Relaxed structures: Cd2SSe

In Cd2SSe, a fraction x of the Cd atoms was replaced by Zn. Every composition used one cell of 8 atoms with 4 of these sites, and the atoms and the lattice relaxed.

Cd2SSe (Cm), relaxed in vdW-DF2 (VASP):
{"group": "Cm", "cell": {"a": 16.276, "b": 4.396, "c": 7.613, "beta": 117.83}, "sites": [["Cd", "2a", 0, 0.5, 0.1604], ["Cd", "2a", 0.0006, 0, 0.6731], ["Cd", "2a", 0.2445, 0.5, 0.0682], ["Cd", "2a", 0.2558, 0, 0.5989], ["S", "2a", 0.1853, 0, 0.8504], ["S", "2a", 0.4403, 0, 0.7734], ["Se", "2a", 0.1902, 0.5, 0.3588], ["Se", "2a", 0.435, 0.5, 0.2685]]}

Cd2SSe (Cm), relaxed in rev-vdW-DF2 (CP2K):
{"group": "Cm", "cell": {"a": 15.858, "b": 4.291, "c": 7.43, "beta": 117.86}, "sites": [["Cd", "2a", 0.0004, 0, 0.6729], ["Cd", "2a", 0.2442, 0.5, 0.0678], ["Cd", "2a", 0.2559, 0, 0.5987], ["Cd", "2a", 0.4999, 0, 0.1608], ["S", "2a", 0.1854, 0, 0.8502], ["S", "2a", 0.4406, 0, 0.7737], ["Se", "2a", 0.1903, 0.5, 0.3589], ["Se", "2a", 0.4349, 0.5, 0.2686]]}

ZnCd3S2Se2 (Cm), relaxed in HSE06 (our DFT code):
{"group": "Cm", "cell": {"a": 15.346, "b": 4.18, "c": 7.231, "beta": 117.58}, "sites": [["Cd", "2a", 0.0061, 0.5, 0.165], ["Cd", "2a", 0.2436, 0.5, 0.0646], ["Cd", "2a", 0.4955, 0.5, 0.6687], ["S", "2a", 0.1851, 0, 0.8355], ["S", "2a", 0.4307, 0, 0.7682], ["Se", "2a", 0.1997, 0.5, 0.3824], ["Se", "2a", 0.4362, 0.5, 0.2664], ["Zn", "2a", 0.2547, 0, 0.6008]]}

ZnCd3S2Se2 (Cm), relaxed in PBEsol (our DFT code):
{"group": "Cm", "cell": {"a": 15.177, "b": 4.133, "c": 7.146, "beta": 117.47}, "sites": [["Cd", "2a", 0.0074, 0.5, 0.1654], ["Cd", "2a", 0.243, 0.5, 0.0635], ["Cd", "2a", 0.4952, 0.5, 0.6685], ["S", "2a", 0.1845, 0, 0.8341], ["S", "2a", 0.4301, 0, 0.768], ["Se", "2a", 0.2009, 0.5, 0.3847], ["Se", "2a", 0.4359, 0.5, 0.2655], ["Zn", "2a", 0.255, 0, 0.6019]]}

ZnCd3S2Se2 (Cm), relaxed in r2SCAN (our DFT code):
{"group": "Cm", "cell": {"a": 15.3, "b": 4.168, "c": 7.207, "beta": 117.47}, "sites": [["Cd", "2a", 0.0073, 0.5, 0.1656], ["Cd", "2a", 0.2431, 0.5, 0.064], ["Cd", "2a", 0.495, 0.5, 0.6679], ["S", "2a", 0.1847, 0, 0.8339], ["S", "2a", 0.4298, 0, 0.7679], ["Se", "2a", 0.2008, 0.5, 0.3851], ["Se", "2a", 0.4359, 0.5, 0.2653], ["Zn", "2a", 0.255, 0, 0.602]]}

ZnCd3S2Se2 (Cm), relaxed in vdW-DF2 (VASP):
{"group": "Cm", "cell": {"a": 15.889, "b": 4.316, "c": 7.461, "beta": 117.39}, "sites": [["Cd", "2a", 0.0069, 0.5, 0.1655], ["Cd", "2a", 0.2434, 0.5, 0.0644], ["Cd", "2a", 0.4956, 0.5, 0.6681], ["S", "2a", 0.1848, 0, 0.8342], ["S", "2a", 0.43, 0, 0.7677], ["Se", "2a", 0.1999, 0.5, 0.3837], ["Se", "2a", 0.4356, 0.5, 0.2652], ["Zn", "2a", 0.2556, 0, 0.6029]]}

ZnCd3S2Se2 (Cm), relaxed in rev-vdW-DF2 (CP2K):
{"group": "Cm", "cell": {"a": 15.464, "b": 4.208, "c": 7.271, "beta": 117.39}, "sites": [["Cd", "2a", 0.0076, 0.5, 0.1678], ["Cd", "2a", 0.2433, 0.5, 0.0624], ["Cd", "2a", 0.4954, 0.5, 0.6706], ["S", "2a", 0.1847, 0, 0.8318], ["S", "2a", 0.4292, 0, 0.769], ["Se", "2a", 0.2008, 0.5, 0.3835], ["Se", "2a", 0.4359, 0.5, 0.2672], ["Zn", "2a", 0.2549, 0, 0.5995]]}

ZnCdSSe (Cm), relaxed in HSE06 (our DFT code):
{"group": "Cm", "cell": {"a": 15.176, "b": 4.071, "c": 7.112, "beta": 117.87}, "sites": [["Cd", "2a", 0.0051, 0, 0.6781], ["Cd", "2a", 0.2511, 0, 0.5919], ["S", "2a", 0.1951, 0, 0.8775], ["S", "2a", 0.4402, 0, 0.7865], ["Se", "2a", 0.1803, 0.5, 0.3301], ["Se", "2a", 0.435, 0.5, 0.2578], ["Zn", "2a", 0.2494, 0.5, 0.0766], ["Zn", "2a", 0.4955, 0, 0.1532]]}

ZnCdSSe (Cm), relaxed in PBEsol (our DFT code):
{"group": "Cm", "cell": {"a": 15.013, "b": 4.02, "c": 7.031, "beta": 117.8}, "sites": [["Cd", "2a", 0.0057, 0, 0.678], ["Cd", "2a", 0.2512, 0, 0.5924], ["S", "2a", 0.1955, 0, 0.8791], ["S", "2a", 0.4401, 0, 0.787], ["Se", "2a", 0.1797, 0.5, 0.3286], ["Se", "2a", 0.4347, 0.5, 0.2572], ["Zn", "2a", 0.2495, 0.5, 0.0765], ["Zn", "2a", 0.4953, 0, 0.153]]}

ZnCdSSe (Cm), relaxed in vdW-DF2 (VASP):
{"group": "Cm", "cell": {"a": 15.703, "b": 4.199, "c": 7.335, "beta": 117.7}, "sites": [["Cd", "2a", 0.0058, 0, 0.6778], ["Cd", "2a", 0.2516, 0, 0.593], ["S", "2a", 0.1951, 0, 0.8789], ["S", "2a", 0.4403, 0, 0.7872], ["Se", "2a", 0.1798, 0.5, 0.3298], ["Se", "2a", 0.4343, 0.5, 0.2562], ["Zn", "2a", 0.2494, 0.5, 0.0774], ["Zn", "2a", 0.4953, 0, 0.1516]]}

ZnCdSSe (Cm), relaxed in rev-vdW-DF2 (CP2K):
{"group": "Cm", "cell": {"a": 15.295, "b": 4.087, "c": 7.148, "beta": 117.7}, "sites": [["Cd", "2a", 0.0066, 0, 0.6786], ["Cd", "2a", 0.2527, 0, 0.5909], ["S", "2a", 0.1964, 0, 0.8788], ["S", "2a", 0.4414, 0, 0.7902], ["Se", "2a", 0.1789, 0.5, 0.3276], ["Se", "2a", 0.4334, 0.5, 0.257], ["Zn", "2a", 0.2479, 0.5, 0.0739], ["Zn", "2a", 0.4945, 0, 0.1547]]}

Zn3CdS2Se2 (Cm), relaxed in HSE06 (our DFT code):
{"group": "Cm", "cell": {"a": 14.849, "b": 4.008, "c": 6.951, "beta": 117.64}, "sites": [["Cd", "2a", 0.4984, 0.5, 0.6731], ["S", "2a", 0.0692, 0.5, 0.9175], ["S", "2a", 0.3052, 0.5, 0.4729], ["Se", "2a", 0.0641, 0, 0.3834], ["Se", "2a", 0.3113, 0, 0.9762], ["Zn", "2a", 0, 0.5, 0.1578], ["Zn", "2a", 0.2491, 0.5, 0.0922], ["Zn", "2a", 0.2509, 0, 0.5752]]}

Zn3CdS2Se2 (Cm), relaxed in PBEsol (our DFT code):
{"group": "Cm", "cell": {"a": 14.684, "b": 3.958, "c": 6.863, "beta": 117.57}, "sites": [["Cd", "2a", 0.0021, 0, 0.3271], ["S", "2a", 0.1951, 0, 0.5273], ["S", "2a", 0.43, 0, 0.0812], ["Se", "2a", 0.1886, 0.5, 0.024], ["Se", "2a", 0.4357, 0.5, 0.617], ["Zn", "2a", 0.0004, 0.5, 0.8429], ["Zn", "2a", 0.249, 0.5, 0.4249], ["Zn", "2a", 0.2508, 0, 0.9074]]}

Zn3CdS2Se2 (Cm), relaxed in r2SCAN (our DFT code):
{"group": "Cm", "cell": {"a": 14.781, "b": 3.984, "c": 6.912, "beta": 117.54}, "sites": [["Cd", "2a", 0.0021, 0, 0.3269], ["S", "2a", 0.1954, 0, 0.5279], ["S", "2a", 0.4298, 0, 0.0804], ["Se", "2a", 0.1884, 0.5, 0.024], ["Se", "2a", 0.4358, 0.5, 0.6172], ["Zn", "2a", 0.0001, 0.5, 0.8425], ["Zn", "2a", 0.2494, 0.5, 0.4252], ["Zn", "2a", 0.2507, 0, 0.9077]]}

Zn3CdS2Se2 (Cm), relaxed in vdW-DF2 (VASP):
{"group": "Cm", "cell": {"a": 15.349, "b": 4.132, "c": 7.163, "beta": 117.53}, "sites": [["Cd", "2a", 0.0019, 0, 0.3278], ["S", "2a", 0.1948, 0, 0.5272], ["S", "2a", 0.4305, 0, 0.0815], ["Se", "2a", 0.1885, 0.5, 0.023], ["Se", "2a", 0.4353, 0.5, 0.617], ["Zn", "2a", 0, 0.5, 0.843], ["Zn", "2a", 0.2491, 0.5, 0.4246], ["Zn", "2a", 0.2517, 0, 0.9076]]}

Zn3CdS2Se2 (Cm), relaxed in rev-vdW-DF2 (CP2K):
{"group": "Cm", "cell": {"a": 14.938, "b": 4.022, "c": 6.971, "beta": 117.49}, "sites": [["Cd", "2a", 0.0021, 0, 0.3289], ["S", "2a", 0.1956, 0, 0.5258], ["S", "2a", 0.4292, 0, 0.081], ["Se", "2a", 0.1885, 0.5, 0.0225], ["Se", "2a", 0.4359, 0.5, 0.6191], ["Zn", "2a", 0.0004, 0.5, 0.846], ["Zn", "2a", 0.2496, 0.5, 0.4239], ["Zn", "2a", 0.2504, 0, 0.9046]]}

Zn2SSe (Cm), relaxed in HSE06 (our DFT code):
{"group": "Cm", "cell": {"a": 14.566, "b": 3.93, "c": 6.806, "beta": 117.82}, "sites": [["S", "2a", 0.1856, 0, 0.8511], ["S", "2a", 0.4398, 0, 0.7731], ["Se", "2a", 0.1897, 0.5, 0.358], ["Se", "2a", 0.4354, 0.5, 0.2687], ["Zn", "2a", 0.0011, 0, 0.6748], ["Zn", "2a", 0.2451, 0.5, 0.0686], ["Zn", "2a", 0.2554, 0, 0.5987], ["Zn", "2a", 0.4996, 0, 0.1587]]}

Zn2SSe (Cm), relaxed in vdW-DF2 (VASP):
{"group": "Cm", "cell": {"a": 15.044, "b": 4.047, "c": 7.008, "beta": 117.73}, "sites": [["S", "2a", 0.1853, 0, 0.8507], ["S", "2a", 0.4398, 0, 0.7734], ["Se", "2a", 0.1895, 0.5, 0.358], ["Se", "2a", 0.435, 0.5, 0.2681], ["Zn", "2a", 0.0015, 0, 0.6751], ["Zn", "2a", 0.245, 0.5, 0.0684], ["Zn", "2a", 0.2559, 0, 0.5993], ["Zn", "2a", 0.4997, 0, 0.1587]]}

Zn2SSe (Cm), relaxed in rev-vdW-DF2 (CP2K):
{"group": "Cm", "cell": {"a": 14.604, "b": 3.941, "c": 6.818, "beta": 117.65}, "sites": [["S", "2a", 0.1864, 0, 0.8462], ["S", "2a", 0.4409, 0, 0.7785], ["Se", "2a", 0.1888, 0.5, 0.3535], ["Se", "2a", 0.4342, 0.5, 0.2743], ["Zn", "2a", 0.003, 0, 0.6831], ["Zn", "2a", 0.2435, 0.5, 0.0611], ["Zn", "2a", 0.2572, 0, 0.5919], ["Zn", "2a", 0.4977, 0, 0.1631]]}
